Y2RuPt3Si4 (P-4m2)

Y2RuPt3Si4 was built from Y2FePt3Si4 (P-4m2) by replacing Fe by Ru.

Method
The geometry is from r2SCAN (our DFT code, 500 eV cutoff) under symmetry constraints. Values from PBEsol (our DFT code) and the machine-learned potential SevenNet-l3i5 follow a separate relaxation.

Computing times, on virtual CPUs of a shared AMD EPYC server
Method | k-points | One run
r2SCAN (our DFT code) | 9×9×4 | 84 s on 1 CPU
PBEsol (our DFT code) | 9×9×4 | 65 s on 1 CPU
v2-sregTM (VASP) | 9×9×4 | not given
r2SCAN+rVV10 (our DFT code) | 9×9×4 | 54 s on 1 CPU
SevenNet-l3i5 | n/a | under 1 s on 1 CPU
PBEsol+DMFT (w2dynamics) | 8×8×4 | not given
One run is the wall time to compute the 10-atom cell from scratch, at fixed geometry with those k-points, plus any analysis of its bands, orbitals and charges, which differs between methods. DMFT's k-points and times are for primitive cells, which can have fewer atoms, and one run covers its bands and all the iterations of its loop.

The density of states is a broadened average over interpolated bands, and can be 20% or more from the value at the Fermi level itself.

Structure
The crystal is tetragonal (P-4m2). Its primitive cell in JSON:
{"lattice_angstrom": [[4.1214, 0.0, 0.0], [0.0, 4.1214, 0.0], [0.0, 0.0, 9.9295]], "species": ["Si", "Si", "Si", "Si", "Ru", "Y", "Y", "Pt", "Pt", "Pt"], "fractional": [[0.5, 0.5, 0.5], [0.0, 0.0, 0.5], [0.0, 0.5, 0.8707], [0.5, 0.0, 0.1293], [0.0, 0.0, 0.0], [0.0, 0.5, 0.2527], [0.5, 0.0, 0.7473], [0.5, 0.5, 0.0], [0.0, 0.5, 0.6278], [0.5, 0.0, 0.3722]]}

Properties
Property | r2SCAN | PBEsol | SevenNet-l3i5
Formation energy (eV/atom) | −1.165 | −1.135 | −1.074
Volume per atom (Å³) | 16.87 | 16.62 | 17.19
Bulk modulus (GPa) | 175 | 177 | 159
Density of states at E_F (states/eV per atom) | 0.28 | 0.32 | n/a
Shear modulus (GPa) | 79 | 75 | 40
Debye temperature from elasticity (K) | 371 | 363 | 270
Highest phonon at Γ (cm⁻¹) | n/a | 444 | 397

It has no band gap in r2SCAN. Dynamical mean-field theory (PBEsol+DMFT in w2dynamics; U = 4.7 eV and J = 0.62 eV on Ru d) describes the paramagnet at 600 K. Such results depend on U and J. The paramagnet is a Fermi liquid. It has a mass enhancement of 1.0 and no large unscreened d moment.

Stability
At 0 K, PBEsol finds no imaginary vibration at the zone centre.